Relaxed structures: BaSrZr2O6

Biaxial strain was applied to BaSrZr2O6 in the (001) plane. Positive strain is tensile. Indices refer to the conventional cell of the ordered crystal (Amm2). On the cubic axes of the simpler crystal in which Sr and Ba aren't told apart, (001) is of the type {110}. The atoms and the rest of the lattice relaxed, so that the only stress is the imposed one.

BaSrZr2O6 (Amm2), +1.2% biaxial strain in the (001) plane, relaxed in PBEsol (VASP):
{"group": "Amm2", "cell": {"a": 8.408, "b": 5.948, "c": 5.84}, "sites": [["Ba", "2a", 0, 0, 0.0012], ["O", "2a", 0, 0, 0.4938], ["O", "2b", 0.5, 0, 0.4849], ["O", "8f", 0.2554, 0.2459, 0.2404], ["Sr", "2b", 0.5, 0, 0.0196], ["Zr", "4c", 0.2528, 0, 0.4993]]}

BaSrZr2O6 (Amm2), +2.4% biaxial strain in the (001) plane, relaxed in PBEsol (VASP):
{"group": "Amm2", "cell": {"a": 8.508, "b": 6.018, "c": 5.787}, "sites": [["Ba", "2a", 0, 0, 0.9997], ["O", "2a", 0, 0, 0.4955], ["O", "2b", 0.5, 0, 0.4895], ["O", "8f", 0.2555, 0.2468, 0.2416], ["Sr", "2b", 0.5, 0, 0.0122], ["Zr", "4c", 0.2531, 0, 0.4983]]}

BaSrZr2O6 (Amm2), +3.6% biaxial strain in the (001) plane, other dimensions held, relaxed in PBEsol (VASP):
{"group": "Amm2", "cell": {"a": 8.608, "b": 6.089, "c": 5.894}, "sites": [["Ba", "2a", 0, 0, 0.0054], ["O", "2a", 0, 0, 0.4929], ["O", "2b", 0.5, 0, 0.4813], ["O", "8f", 0.2548, 0.2447, 0.2366], ["Sr", "2b", 0.5, 0, 0.0325], ["Zr", "4c", 0.2529, 0, 0.5006]]}
